Relaxed structures: TcN

Biaxial strain was applied to TcN in the (0001) plane. Positive strain is tensile. The atoms and the rest of the lattice relaxed, so that the only stress is the imposed one.

TcN (P63/mmc), unstable to distortion according to a learned potential, relaxed in PBE (VASP):
{"group": "P6_3/mmc", "cell": {"a": 2.807, "c": 5.668}, "sites": [["N", "2c", "1/3", "2/3", 0.25], ["Tc", "2a", 0, 0, 0]]}

TcN (P63/mmc), -1.2% biaxial strain in the (0001) plane, relaxed in PBE (VASP):
{"group": "P6_3/mmc", "cell": {"a": 2.773, "c": 5.741}, "sites": [["N", "2c", "1/3", "2/3", 0.25], ["Tc", "2a", 0, 0, 0]]}

TcN (P63/mmc), +1.2% biaxial strain in the (0001) plane, relaxed in PBE (VASP):
{"group": "P6_3/mmc", "cell": {"a": 2.84, "c": 5.596}, "sites": [["N", "2c", "1/3", "2/3", 0.25], ["Tc", "2a", 0, 0, 0]]}

TcN (P63/mmc), +2.4% biaxial strain in the (0001) plane, relaxed in PBE (VASP):
{"group": "P6_3/mmc", "cell": {"a": 2.874, "c": 5.547}, "sites": [["N", "2c", "1/3", "2/3", 0.25], ["Tc", "2a", 0, 0, 0]]}

TcN (P63/mmc), +2.4% biaxial strain in the (0001) plane, other dimensions held, relaxed in PBE (VASP):
{"group": "P6_3/mmc", "cell": {"a": 2.874, "c": 5.668}, "sites": [["N", "2c", "1/3", "2/3", 0.25], ["Tc", "2a", 0, 0, 0]]}
